Relaxed structures: Ca2AsCl

In Ca2AsCl, every Ca atom was replaced by Mg or Ba. Each began in the structure of Ca2AsCl, and the atoms and the lattice relaxed within its symmetry.

Ca2AsCl (P4/mmm), relaxed in PBEsol (VASP):
{"group": "P4/mmm", "cell": {"a": 4.172, "c": 5.7}, "sites": [["As", "1b", 0, 0, 0.5], ["Ca", "1a", 0, 0, 0], ["Ca", "1d", 0.5, 0.5, 0.5], ["Cl", "1c", 0.5, 0.5, 0]]}

Ca2AsCl (P4/mmm), relaxed in WC (Quantum ESPRESSO):
{"group": "P4/mmm", "cell": {"a": 4.17, "c": 5.698}, "sites": [["As", "1b", 0, 0, 0.5], ["Ca", "1a", 0, 0, 0], ["Ca", "1d", 0.5, 0.5, 0.5], ["Cl", "1c", 0.5, 0.5, 0]]}

Ca2AsCl (P4/mmm), relaxed in rSCAN (VASP):
{"group": "P4/mmm", "cell": {"a": 4.221, "c": 5.743}, "sites": [["As", "1b", 0, 0, 0.5], ["Ca", "1a", 0, 0, 0], ["Ca", "1d", 0.5, 0.5, 0.5], ["Cl", "1c", 0.5, 0.5, 0]]}

Ca2AsCl (P4/mmm), relaxed in MS0 (VASP):
{"group": "P4/mmm", "cell": {"a": 4.251, "c": 5.779}, "sites": [["As", "1b", 0, 0, 0.5], ["Ca", "1a", 0, 0, 0], ["Ca", "1d", 0.5, 0.5, 0.5], ["Cl", "1c", 0.5, 0.5, 0]]}

Ca2AsCl (P4/mmm), relaxed in HSE06 (VASP):
{"group": "P4/mmm", "cell": {"a": 4.24, "c": 5.756}, "sites": [["As", "1b", 0, 0, 0.5], ["Ca", "1a", 0, 0, 0], ["Ca", "1d", 0.5, 0.5, 0.5], ["Cl", "1c", 0.5, 0.5, 0]]}

Ca2AsCl (P4/mmm), relaxed in r2SCAN0 (VASP):
{"group": "P4/mmm", "cell": {"a": 4.226, "c": 5.745}, "sites": [["As", "1b", 0, 0, 0.5], ["Ca", "1a", 0, 0, 0], ["Ca", "1d", 0.5, 0.5, 0.5], ["Cl", "1c", 0.5, 0.5, 0]]}

Ca2AsCl (P4/mmm), relaxed in vdW-DF2 (SIESTA):
{"group": "P4/mmm", "cell": {"a": 4.324, "c": 5.853}, "sites": [["As", "1b", 0, 0, 0.5], ["Ca", "1a", 0, 0, 0], ["Ca", "1d", 0.5, 0.5, 0.5], ["Cl", "1c", 0.5, 0.5, 0]]}

Mg2AsCl (P4/mmm), relaxed in PBEsol (VASP):
{"group": "P4/mmm", "cell": {"a": 3.923, "c": 5.204}, "sites": [["As", "1b", 0, 0, 0.5], ["Cl", "1c", 0.5, 0.5, 0], ["Mg", "1a", 0, 0, 0], ["Mg", "1d", 0.5, 0.5, 0.5]]}

Mg2AsCl (P4/mmm), relaxed in WC (Quantum ESPRESSO):
{"group": "P4/mmm", "cell": {"a": 3.931, "c": 5.216}, "sites": [["As", "1b", 0, 0, 0.5], ["Cl", "1c", 0.5, 0.5, 0], ["Mg", "1a", 0, 0, 0], ["Mg", "1d", 0.5, 0.5, 0.5]]}

Mg2AsCl (P4/mmm), relaxed in rSCAN (VASP):
{"group": "P4/mmm", "cell": {"a": 3.94, "c": 5.176}, "sites": [["As", "1b", 0, 0, 0.5], ["Cl", "1c", 0.5, 0.5, 0], ["Mg", "1a", 0, 0, 0], ["Mg", "1d", 0.5, 0.5, 0.5]]}

Mg2AsCl (P4/mmm), relaxed in MS0 (VASP):
{"group": "P4/mmm", "cell": {"a": 3.953, "c": 5.187}, "sites": [["As", "1b", 0, 0, 0.5], ["Cl", "1c", 0.5, 0.5, 0], ["Mg", "1a", 0, 0, 0], ["Mg", "1d", 0.5, 0.5, 0.5]]}

Mg2AsCl (P4/mmm), relaxed in HSE06 (VASP):
{"group": "P4/mmm", "cell": {"a": 3.945, "c": 5.183}, "sites": [["As", "1b", 0, 0, 0.5], ["Cl", "1c", 0.5, 0.5, 0], ["Mg", "1a", 0, 0, 0], ["Mg", "1d", 0.5, 0.5, 0.5]]}

Mg2AsCl (P4/mmm), relaxed in vdW-DF2 (SIESTA):
{"group": "P4/mmm", "cell": {"a": 4.093, "c": 5.363}, "sites": [["As", "1b", 0, 0, 0.5], ["Cl", "1c", 0.5, 0.5, 0], ["Mg", "1a", 0, 0, 0], ["Mg", "1d", 0.5, 0.5, 0.5]]}

Ba2AsCl (P4/mmm), relaxed in PBEsol (VASP):
{"group": "P4/mmm", "cell": {"a": 4.626, "c": 6.397}, "sites": [["As", "1b", 0, 0, 0.5], ["Ba", "1a", 0, 0, 0], ["Ba", "1d", 0.5, 0.5, 0.5], ["Cl", "1c", 0.5, 0.5, 0]]}

Ba2AsCl (P4/mmm), relaxed in WC (Quantum ESPRESSO):
{"group": "P4/mmm", "cell": {"a": 4.633, "c": 6.41}, "sites": [["As", "1b", 0, 0, 0.5], ["Ba", "1a", 0, 0, 0], ["Ba", "1d", 0.5, 0.5, 0.5], ["Cl", "1c", 0.5, 0.5, 0]]}

Ba2AsCl (P4/mmm), relaxed in rSCAN (VASP):
{"group": "P4/mmm", "cell": {"a": 4.713, "c": 6.469}, "sites": [["As", "1b", 0, 0, 0.5], ["Ba", "1a", 0, 0, 0], ["Ba", "1d", 0.5, 0.5, 0.5], ["Cl", "1c", 0.5, 0.5, 0]]}

Ba2AsCl (P4/mmm), relaxed in MS0 (VASP):
{"group": "P4/mmm", "cell": {"a": 4.73, "c": 6.471}, "sites": [["As", "1b", 0, 0, 0.5], ["Ba", "1a", 0, 0, 0], ["Ba", "1d", 0.5, 0.5, 0.5], ["Cl", "1c", 0.5, 0.5, 0]]}

Ba2AsCl (P4/mmm), relaxed in HSE06 (VASP):
{"group": "P4/mmm", "cell": {"a": 4.72, "c": 6.457}, "sites": [["As", "1b", 0, 0, 0.5], ["Ba", "1a", 0, 0, 0], ["Ba", "1d", 0.5, 0.5, 0.5], ["Cl", "1c", 0.5, 0.5, 0]]}

Ba2AsCl (P4/mmm), relaxed in r2SCAN0 (VASP):
{"group": "P4/mmm", "cell": {"a": 4.721, "c": 6.453}, "sites": [["As", "1b", 0, 0, 0.5], ["Ba", "1a", 0, 0, 0], ["Ba", "1d", 0.5, 0.5, 0.5], ["Cl", "1c", 0.5, 0.5, 0]]}

Ba2AsCl (P4/mmm), relaxed in vdW-DF2 (SIESTA):
{"group": "P4/mmm", "cell": {"a": 4.815, "c": 6.604}, "sites": [["As", "1b", 0, 0, 0.5], ["Ba", "1a", 0, 0, 0], ["Ba", "1d", 0.5, 0.5, 0.5], ["Cl", "1c", 0.5, 0.5, 0]]}
